Relaxed structures: Hf2Se3Te

Hydrostatic pressure was applied to Hf2Se3Te. The atoms and the lattice relaxed at each pressure.

Hf2Se3Te (Cm), relaxed in r2SCAN+D3(BJ) (our DFT code):
{"group": "Cm", "cell": {"a": 14.439, "b": 3.808, "c": 6.588, "beta": 117.13}, "sites": [["Hf", "2a", 0.0044, 0.5, 0.5004], ["Hf", "2a", 0.0048, 0, 0.0087], ["Se", "2a", 0.1217, 0, 0.7907], ["Se", "2a", 0.123, 0.5, 0.287], ["Se", "2a", 0.3843, 0.5, 0.2189], ["Te", "2a", 0.3617, 0, 0.6944]]}

Hf2Se3Te (Cm), relaxed in rVV10 (our DFT code):
{"group": "Cm", "cell": {"a": 14.448, "b": 3.848, "c": 6.659, "beta": 117.39}, "sites": [["Hf", "2a", 0.0042, 0.5, 0.5005], ["Hf", "2a", 0.0051, 0, 0.0092], ["Se", "2a", 0.1244, 0, 0.7932], ["Se", "2a", 0.1257, 0.5, 0.2894], ["Se", "2a", 0.3814, 0.5, 0.2159], ["Te", "2a", 0.3591, 0, 0.6918]]}

Hf2Se3Te (Cm), relaxed in rev-vdW-DF2 (CP2K):
{"group": "Cm", "cell": {"a": 14.387, "b": 3.797, "c": 6.57, "beta": 117.09}, "sites": [["Hf", "2a", 0.004, 0.5, 0.5001], ["Hf", "2a", 0.0054, 0, 0.0096], ["Se", "2a", 0.124, 0, 0.7925], ["Se", "2a", 0.1254, 0.5, 0.2892], ["Se", "2a", 0.3818, 0.5, 0.2162], ["Te", "2a", 0.3594, 0, 0.6925]]}

Hf2Se3Te (Cm), at 2 GPa, relaxed in r2SCAN+D3(BJ) (our DFT code):
{"group": "Cm", "cell": {"a": 13.988, "b": 3.765, "c": 6.516, "beta": 117.74}, "sites": [["Hf", "2a", 0.0043, 0.5, 0.5005], ["Hf", "2a", 0.0049, 0, 0.009], ["Se", "2a", 0.1271, 0, 0.796], ["Se", "2a", 0.1282, 0.5, 0.2919], ["Se", "2a", 0.3787, 0.5, 0.2131], ["Te", "2a", 0.3568, 0, 0.6894]]}

Hf2Se3Te (Cm), at 2 GPa, relaxed in rVV10 (our DFT code):
{"group": "Cm", "cell": {"a": 14.071, "b": 3.8, "c": 6.581, "beta": 117.83}, "sites": [["Hf", "2a", 0.0042, 0.5, 0.5004], ["Hf", "2a", 0.0051, 0, 0.0093], ["Se", "2a", 0.1291, 0, 0.7981], ["Se", "2a", 0.1303, 0.5, 0.2938], ["Se", "2a", 0.3764, 0.5, 0.2108], ["Te", "2a", 0.3549, 0, 0.6876]]}

Hf2Se3Te (Cm), at 2 GPa, relaxed in rev-vdW-DF2 (CP2K):
{"group": "Cm", "cell": {"a": 13.987, "b": 3.754, "c": 6.5, "beta": 117.61}, "sites": [["Hf", "2a", 0.0043, 0.5, 0.5003], ["Hf", "2a", 0.0051, 0, 0.0095], ["Se", "2a", 0.1289, 0, 0.7979], ["Se", "2a", 0.13, 0.5, 0.2933], ["Se", "2a", 0.3767, 0.5, 0.2113], ["Te", "2a", 0.355, 0, 0.6878]]}

Hf2Se3Te (Cm), at 4 GPa, relaxed in r2SCAN+D3(BJ) (our DFT code):
{"group": "Cm", "cell": {"a": 13.724, "b": 3.727, "c": 6.454, "beta": 118.02}, "sites": [["Hf", "2a", 0.0042, 0.5, 0.5004], ["Hf", "2a", 0.005, 0, 0.0091], ["Se", "2a", 0.1304, 0, 0.7994], ["Se", "2a", 0.1315, 0.5, 0.2952], ["Se", "2a", 0.375, 0.5, 0.2094], ["Te", "2a", 0.3538, 0, 0.6865]]}

Hf2Se3Te (Cm), at 4 GPa, relaxed in rVV10 (our DFT code):
{"group": "Cm", "cell": {"a": 13.835, "b": 3.757, "c": 6.511, "beta": 117.99}, "sites": [["Hf", "2a", 0.0041, 0.5, 0.5002], ["Hf", "2a", 0.0051, 0, 0.0093], ["Se", "2a", 0.1322, 0, 0.8013], ["Se", "2a", 0.1334, 0.5, 0.2967], ["Se", "2a", 0.3729, 0.5, 0.2075], ["Te", "2a", 0.3522, 0, 0.685]]}

Hf2Se3Te (Cm), at 4 GPa, relaxed in rev-vdW-DF2 (CP2K):
{"group": "Cm", "cell": {"a": 13.744, "b": 3.717, "c": 6.439, "beta": 117.85}, "sites": [["Hf", "2a", 0.0043, 0.5, 0.5003], ["Hf", "2a", 0.005, 0, 0.0096], ["Se", "2a", 0.132, 0, 0.8012], ["Se", "2a", 0.133, 0.5, 0.296], ["Se", "2a", 0.3733, 0.5, 0.2079], ["Te", "2a", 0.3523, 0, 0.6851]]}

Hf2Se3Te (Cm), at 8 GPa, relaxed in r2SCAN+D3(BJ) (our DFT code):
{"group": "Cm", "cell": {"a": 13.39, "b": 3.657, "c": 6.342, "beta": 118.21}, "sites": [["Hf", "2a", 0.0041, 0.5, 0.5001], ["Hf", "2a", 0.0049, 0, 0.0091], ["Se", "2a", 0.135, 0, 0.8041], ["Se", "2a", 0.1362, 0.5, 0.2997], ["Se", "2a", 0.3699, 0.5, 0.2042], ["Te", "2a", 0.3499, 0, 0.6827]]}

Hf2Se3Te (Cm), at 8 GPa, relaxed in rVV10 (our DFT code):
{"group": "Cm", "cell": {"a": 13.526, "b": 3.679, "c": 6.388, "beta": 118.03}, "sites": [["Hf", "2a", 0.0041, 0.5, 0.4998], ["Hf", "2a", 0.005, 0, 0.0093], ["Se", "2a", 0.1365, 0, 0.8057], ["Se", "2a", 0.1377, 0.5, 0.3007], ["Se", "2a", 0.368, 0.5, 0.2026], ["Te", "2a", 0.3487, 0, 0.6819]]}

Hf2Se3Te (Cm), at 8 GPa, relaxed in rev-vdW-DF2 (CP2K):
{"group": "Cm", "cell": {"a": 13.426, "b": 3.65, "c": 6.331, "beta": 117.99}, "sites": [["Hf", "2a", 0.0042, 0.5, 0.4998], ["Hf", "2a", 0.0049, 0, 0.0095], ["Se", "2a", 0.1362, 0, 0.8057], ["Se", "2a", 0.1372, 0.5, 0.2998], ["Se", "2a", 0.3685, 0.5, 0.2033], ["Te", "2a", 0.349, 0, 0.682]]}
